Relaxed structures: Cd2AsCl

In Cd2AsCl, every As atom was replaced by P, Sb or Bi. Each began in the structure of Cd2AsCl, and the atoms and the lattice relaxed within its symmetry.

Cd2PCl (R-3m), held on the lattice of Cd2AsCl, relaxed in PBE (VASP):
{"group": "R-3m", "cell": {"a": 4.143, "c": 19.882}, "sites": [["Cd", "6c", 0, 0, 0.2316], ["Cl", "3a", 0, 0, 0], ["P", "3b", 0, 0, 0.5]]}
